Relaxed structures: MnPd3Ga2

One point defect at a time was put into MnPd3Ga2: Ga-on-Mn antisite; Mn-on-Ga antisite. The perfect cell has 24 atoms. Its lattice was held, and the atoms relaxed.

MnPd3Ga2 (P4/mmm), spin-polarized, relaxed in r2SCAN:
{"group": "P4/mmm", "cell": {"a": 3.09, "c": 9.218}, "sites": [["Ga", "2g", 0, 0, 0.3329], ["Mn", "1a", 0, 0, 0], ["Pd", "1d", 0.5, 0.5, 0.5], ["Pd", "2h", 0.5, 0.5, 0.1767]]}

A neutral Ga-on-Mn antisite in MnPd3Ga2 (P4/mmm), 24-atom cell, spin-polarized, relaxed in r2SCAN:
{"group": "I4/mmm", "cell": {"a": 6.181, "c": 18.435}, "sites": [["Ga", "2a", 0, 0, 0], ["Ga", "4e", 0, 0, 0.1701], ["Ga", "4e", 0, 0, 0.3366], ["Ga", "8g", 0, 0.5, 0.1661], ["Mn", "2b", 0, 0, 0.5], ["Mn", "4c", 0, 0.5, 0], ["Pd", "8f", 0.25, 0.25, 0.25], ["Pd", "16m", 0.2456, 0.2456, 0.0874]]}

A neutral Ga-on-Mn antisite in MnPd3Ga2 (P4/mmm), 24-atom cell, spin-polarized, relaxed in PBEsol:
{"group": "I4/mmm", "cell": {"a": 6.261, "c": 17.526}, "sites": [["Ga", "2a", 0, 0, 0], ["Ga", "4e", 0, 0, 0.1694], ["Ga", "4e", 0, 0, 0.3377], ["Ga", "8g", 0, 0.5, 0.1647], ["Mn", "2b", 0, 0, 0.5], ["Mn", "4c", 0, 0.5, 0], ["Pd", "8f", 0.25, 0.25, 0.25], ["Pd", "16m", 0.2457, 0.2457, 0.0848]]}

A neutral Mn-on-Ga antisite in MnPd3Ga2 (P4/mmm), 24-atom cell, spin-polarized, relaxed in r2SCAN:
{"group": "I4mm", "cell": {"a": 6.181, "c": 18.435}, "sites": [["Ga", "2a", 0, 0, 0.3301], ["Ga", "2a", 0, 0, 0.6657], ["Ga", "2a", 0, 0, 0.8365], ["Ga", "4b", 0, 0.5, 0.166], ["Ga", "4b", 0, 0.5, 0.3338], ["Mn", "2a", 0, 0, 0.0007], ["Mn", "2a", 0, 0, 0.1686], ["Mn", "2a", 0, 0, 0.4985], ["Mn", "4b", 0, 0.5, 0.0001], ["Pd", "8c", 0.244, 0.244, 0.7514], ["Pd", "8c", 0.2472, 0.2472, 0.5869], ["Pd", "8c", 0.2489, 0.2489, 0.4118]]}

A neutral Mn-on-Ga antisite in MnPd3Ga2 (P4/mmm), 24-atom cell, spin-polarized, relaxed in PBEsol:
{"group": "I4mm", "cell": {"a": 6.261, "c": 17.526}, "sites": [["Ga", "2a", 0, 0, 0.3306], ["Ga", "2a", 0, 0, 0.6632], ["Ga", "2a", 0, 0, 0.8378], ["Ga", "4b", 0, 0.5, 0.1647], ["Ga", "4b", 0, 0.5, 0.3352], ["Mn", "2a", 0, 0, 0.0003], ["Mn", "2a", 0, 0, 0.1687], ["Mn", "2a", 0, 0, 0.4991], ["Mn", "4b", 0, 0.5, 0.0002], ["Pd", "8c", 0.2436, 0.2436, 0.7508], ["Pd", "8c", 0.2484, 0.2484, 0.4145], ["Pd", "8c", 0.2497, 0.2497, 0.5847]]}
